Monoclinic AgCdCl3 from first principles

The starting structure is a calculated one from the Alexandria database (agm005723427).

The geometry is from PBEsol (our DFT code, 420 eV cutoff) under symmetry constraints. Single-point runs followed with the hybrid HSE06 (our DFT code). Values from the machine-learned potential PET-OMAD-S follow a separate relaxation.

Computing times, on virtual CPUs of a shared AMD EPYC server
Method | k-points | One run
PBEsol (our DFT code) | 6×4×6 | 48 s on 1 CPU
r2SCAN (our DFT code) | 6×4×6 | 46 s on 1 CPU
HSE06 (our DFT code) | 4×2×4 | 42 s on 2 CPUs
DD-RSH-CAM (VASP) | 4×2×4 | not given
PET-OMAD-S | n/a | under 1 s on 1 CPU
One run is the wall time to compute the 10-atom cell from scratch, at fixed geometry with those k-points, plus any analysis of its bands, orbitals and charges, which differs between methods. One run of DD-RSH-CAM (VASP) leaves out the run for its permittivity.

Band gap (eV): PBEsol gives 1.82, HSE06 gives 3.41
Formation energy (eV/atom): PBEsol gives −0.850, PET-OMAD-S gives −0.829
Volume per atom (Å³): PBEsol gives 23.99, PET-OMAD-S gives 24.08
Bulk modulus (GPa): PBEsol gives 26, PET-OMAD-S gives 25
Harmonic-mean electron mass (m_e): PBEsol gives 0.310
Long-wavelength refractive index: PBEsol gives 2.00

In PBEsol the gap is nearly direct; the valence edge is mainly Cl p and Ag d. The hybrid DD-RSH-CAM in the program VASP disagrees on the band gap, giving 5.00 eV. r2SCAN in our DFT code disagrees on the formation energy, giving −1.064 eV/atom. M11-L in the program VASP has no result, as it failed a test of convergence.

At 0 K, PBEsol finds a vibration that is very soft or unstable.

The crystal is monoclinic (C2/m). Its primitive cell in extended XYZ format, in Å:
10
Lattice="0 3.9578 0 -1.0692 0 7.4203 8.1514 -1.9789 0.1238" pbc="T T T"
Cl 2.68 0 0.628
Cl 4.402 1.979 6.916
Cl 2.317 0 4.597
Cl 4.765 1.979 2.947
Cl 7.728 0 1.852
Cl -0.646 1.979 5.692
Ag 0.62 0 2.83
Ag 6.463 1.979 4.714
Cd 5.242 0 1.299
Cd 1.84 1.979 6.245

Cd has 6 Cl at 2.55 to 2.69 Å.